Relaxed structures: YbAg2Si2

In YbAg2Si2, one Ag atom in 10 was replaced by Li or Pb. All runs used one cell of 25 atoms, in which the atoms and the lattice relaxed.

YbAg2Si2 (I4/mmm), relaxed in PBEsol:
{"group": "I4/mmm", "cell": {"a": 4.131, "c": 10.535}, "sites": [["Ag", "4d", 0, 0.5, 0.25], ["Si", "4e", 0, 0, 0.3922], ["Yb", "2a", 0, 0, 0]]}

YbAg2Si2 (I4/mmm), relaxed in HSE06:
{"group": "I4/mmm", "cell": {"a": 4.245, "c": 10.59}, "sites": [["Ag", "4d", 0, 0.5, 0.25], ["Si", "4e", 0, 0, 0.3922], ["Yb", "2a", 0, 0, 0]]}

YbAg2Si2 (I4/mmm), relaxed in HSE12s:
{"group": "I4/mmm", "cell": {"a": 4.273, "c": 10.587}, "sites": [["Ag", "4d", 0, 0.5, 0.25], ["Si", "4e", 0, 0, 0.3922], ["Yb", "2a", 0, 0, 0]]}

Li substituting for Ag in YbAg2Si2 (I4/mmm), 1 in 10, relaxed in r2SCAN:
{"group": "I-4", "cell": {"a": 9.272, "c": 10.698}, "sites": [["Ag", "2c", 0, 0.5, 0.25], ["Ag", "8g", 0.0974, 0.7928, 0.7487], ["Ag", "8g", 0.0996, 0.8013, 0.2497], ["Li", "2d", 0, 0.5, 0.75], ["Si", "4e", 0, 0, 0.3936], ["Si", "8g", 0.0984, 0.3021, 0.8959], ["Si", "8g", 0.1011, 0.2974, 0.1083], ["Yb", "2a", 0, 0, 0], ["Yb", "8g", 0.1, 0.3006, 0.4985]]}

Li substituting for Ag in YbAg2Si2 (I4/mmm), 1 in 10, relaxed in PBEsol:
{"group": "I-4", "cell": {"a": 9.173, "c": 10.6}, "sites": [["Ag", "2c", 0, 0.5, 0.25], ["Ag", "8g", 0.0974, 0.7927, 0.7485], ["Ag", "8g", 0.0998, 0.8015, 0.2494], ["Li", "2d", 0, 0.5, 0.75], ["Si", "4e", 0, 0, 0.3926], ["Si", "8g", 0.098, 0.3025, 0.8951], ["Si", "8g", 0.1013, 0.2974, 0.1094], ["Yb", "2a", 0, 0, 0], ["Yb", "8g", 0.1, 0.3005, 0.4983]]}

Li substituting for Ag in YbAg2Si2 (I4/mmm), 1 in 10, relaxed in HSE06:
{"group": "I-4", "cell": {"a": 9.431, "c": 10.657}, "sites": [["Ag", "2c", 0, 0.5, 0.25], ["Ag", "8g", 0.097, 0.7926, 0.7484], ["Ag", "8g", 0.0994, 0.8007, 0.2501], ["Li", "2d", 0, 0.5, 0.75], ["Si", "4e", 0, 0, 0.3927], ["Si", "8g", 0.0988, 0.3011, 0.8953], ["Si", "8g", 0.1012, 0.2965, 0.1091], ["Yb", "2a", 0, 0, 0], ["Yb", "8g", 0.1005, 0.3004, 0.4985]]}

Li substituting for Ag in YbAg2Si2 (I4/mmm), 1 in 10, relaxed in HSE12s:
{"group": "I-4", "cell": {"a": 9.502, "c": 10.65}, "sites": [["Ag", "2c", 0, 0.5, 0.25], ["Ag", "8g", 0.097, 0.7929, 0.7485], ["Ag", "8g", 0.0995, 0.8006, 0.2502], ["Li", "2d", 0, 0.5, 0.75], ["Si", "4e", 0, 0, 0.3927], ["Si", "8g", 0.099, 0.3009, 0.8953], ["Si", "8g", 0.1011, 0.2964, 0.1091], ["Yb", "2a", 0, 0, 0], ["Yb", "8g", 0.1004, 0.3003, 0.4984]]}

Pb substituting for Ag in YbAg2Si2 (I4/mmm), 1 in 10, relaxed in r2SCAN (doubtful):
{"group": "I-4", "cell": {"a": 9.401, "c": 10.797}, "sites": [["Ag", "2c", 0, 0.5, 0.25], ["Ag", "8g", 0.1009, 0.7994, 0.2539], ["Ag", "8g", 0.1017, 0.807, 0.7504], ["Pb", "2d", 0, 0.5, 0.75], ["Si", "4e", 0, 0, 0.3945], ["Si", "8g", 0.0975, 0.3015, 0.1084], ["Si", "8g", 0.1068, 0.2859, 0.8982], ["Yb", "2a", 0, 0, 0], ["Yb", "8g", 0.0985, 0.2972, 0.4965]]}

Pb substituting for Ag in YbAg2Si2 (I4/mmm), 1 in 10, relaxed in PBEsol:
{"group": "I-4", "cell": {"a": 9.298, "c": 10.701}, "sites": [["Ag", "2c", 0, 0.5, 0.25], ["Ag", "8g", 0.1004, 0.7996, 0.2549], ["Ag", "8g", 0.1015, 0.8058, 0.75], ["Pb", "2d", 0, 0.5, 0.75], ["Si", "4e", 0, 0, 0.3937], ["Si", "8g", 0.097, 0.3011, 0.1098], ["Si", "8g", 0.1079, 0.2839, 0.8979], ["Yb", "2a", 0, 0, 0], ["Yb", "8g", 0.0983, 0.2982, 0.4971]]}

Pb substituting for Ag in YbAg2Si2 (I4/mmm), 1 in 10, relaxed in HSE06:
{"group": "I-4", "cell": {"a": 9.538, "c": 10.782}, "sites": [["Ag", "2c", 0, 0.5, 0.25], ["Ag", "8g", 0.101, 0.7999, 0.2532], ["Ag", "8g", 0.1019, 0.8071, 0.7511], ["Pb", "2d", 0, 0.5, 0.75], ["Si", "4e", 0, 0, 0.3941], ["Si", "8g", 0.0974, 0.3025, 0.1089], ["Si", "8g", 0.1057, 0.2879, 0.8972], ["Yb", "2a", 0, 0, 0], ["Yb", "8g", 0.0987, 0.2967, 0.4966]]}

Pb substituting for Ag in YbAg2Si2 (I4/mmm), 1 in 10, relaxed in HSE12s:
{"group": "I-4", "cell": {"a": 9.594, "c": 10.792}, "sites": [["Ag", "2c", 0, 0.5, 0.25], ["Ag", "8g", 0.1009, 0.7999, 0.2528], ["Ag", "8g", 0.1023, 0.8075, 0.7511], ["Pb", "2d", 0, 0.5, 0.75], ["Si", "4e", 0, 0, 0.3942], ["Si", "8g", 0.0977, 0.303, 0.1084], ["Si", "8g", 0.1049, 0.2886, 0.8969], ["Yb", "2a", 0, 0, 0], ["Yb", "8g", 0.099, 0.2964, 0.4964]]}
